Relaxed structures: NpCu2Ge2

Films of NpCu2Ge2 with (100) faces were cut to different thicknesses. Each has the bulk's composition, and bare surfaces. Indices refer to the conventional cell of the ordered crystal (I4/mmm). The in-plane lattice was held at the bulk's, and all atoms relaxed.

The (100) surface of NpCu2Ge2 (I4/mmm), 4.0 Å film, spin-polarized, relaxed in PBEsol:
10
Lattice="3.9941 0 0 0 10.2252 0 0 0 14.9984" pbc="T T F"
Ge 1.997 1.364 6.252
Ge 1.997 8.861 6.252
Cu 0 2.635 6.621
Cu 0 7.59 6.621
Np 1.997 5.113 6.969
Np 0 0 8.029
Cu 1.997 2.477 8.377
Cu 1.997 7.748 8.377
Ge 0 3.749 8.746
Ge 0 6.476 8.746

The (100) surface of NpCu2Ge2 (I4/mmm), 4.0 Å film, spin-polarized, relaxed in r2SCAN:
10
Lattice="4.0779 0 0 0 10.2126 0 0 0 14.9984" pbc="T T F"
Ge 2.039 1.343 6.282
Ge 2.039 8.87 6.282
Cu 0 2.57 6.624
Cu 0 7.642 6.624
Np 2.039 5.106 6.863
Np 0 0 8.136
Cu 2.039 2.536 8.375
Cu 2.039 7.676 8.375
Ge 0 3.763 8.716
Ge 0 6.449 8.716

The (100) surface of NpCu2Ge2 (I4/mmm), 6.0 Å film, spin-polarized, relaxed in PBEsol:
15
Lattice="3.9941 0 0 0 10.2252 0 0 0 16.9969" pbc="T T F"
Ge 1.997 1.241 6.328
Ge 1.997 8.985 6.328
Cu 0 2.461 6.593
Cu 0 7.764 6.593
Np 1.997 5.113 6.683
Np 0 0 8.498
Cu 1.997 2.424 8.498
Ge 0 3.84 8.498
Ge 0 6.385 8.498
Cu 1.997 7.801 8.498
Np 1.997 5.113 10.314
Cu 0 2.461 10.404
Cu 0 7.764 10.404
Ge 1.997 1.241 10.669
Ge 1.997 8.985 10.669

The (100) surface of NpCu2Ge2 (I4/mmm), 6.0 Å film, spin-polarized, relaxed in r2SCAN:
15
Lattice="4.0779 0 0 0 10.2126 0 0 0 16.9969" pbc="T T F"
Ge 2.039 1.239 6.27
Ge 2.039 8.974 6.27
Cu 0 2.432 6.583
Np 2.039 5.106 6.614
Cu 0 7.781 6.583
Np 0 0 8.498
Cu 2.039 2.424 8.498
Ge 0 3.826 8.498
Ge 0 6.387 8.498
Cu 2.039 7.789 8.498
Cu 0 2.432 10.414
Np 2.039 5.106 10.383
Cu 0 7.781 10.414
Ge 2.039 1.239 10.726
Ge 2.039 8.974 10.726

The (100) surface of NpCu2Ge2 (I4/mmm), 8.0 Å film, spin-polarized, relaxed in PBEsol:
20
Lattice="3.9941 0 0 0 10.2252 0 0 0 18.9953" pbc="T T F"
Ge 1.997 1.256 6.329
Ge 1.997 8.969 6.329
Cu 0 2.501 6.631
Np 1.997 5.113 6.645
Cu 0 7.724 6.631
Np 0 0 8.413
Cu 1.997 2.545 8.434
Cu 1.997 7.681 8.434
Ge 0 3.89 8.56
Ge 0 6.335 8.56
Ge 1.997 1.222 10.435
Ge 1.997 9.003 10.435
Cu 0 2.568 10.561
Np 1.997 5.113 10.582
Cu 0 7.657 10.561
Np 0 0 12.351
Cu 1.997 2.611 12.364
Cu 1.997 7.614 12.364
Ge 0 3.857 12.666
Ge 0 6.368 12.666

The (100) surface of NpCu2Ge2 (I4/mmm), 8.0 Å film, spin-polarized, relaxed in r2SCAN:
20
Lattice="4.0779 0 0 0 10.2126 0 0 0 18.9953" pbc="T T F"
Ge 2.039 1.258 6.244
Ge 2.039 8.954 6.244
Np 2.039 5.106 6.544
Cu 0 2.45 6.583
Cu 0 7.762 6.583
Np 0 0 8.435
Cu 2.039 2.527 8.408
Cu 2.039 7.686 8.408
Ge 0 3.858 8.504
Ge 0 6.355 8.504
Ge 2.039 1.249 10.491
Ge 2.039 8.964 10.491
Cu 0 2.58 10.587
Np 2.039 5.106 10.561
Cu 0 7.633 10.587
Cu 2.039 2.656 12.413
Cu 2.039 7.557 12.413
Np 0 0 12.451
Ge 0 3.848 12.751
Ge 0 6.365 12.751
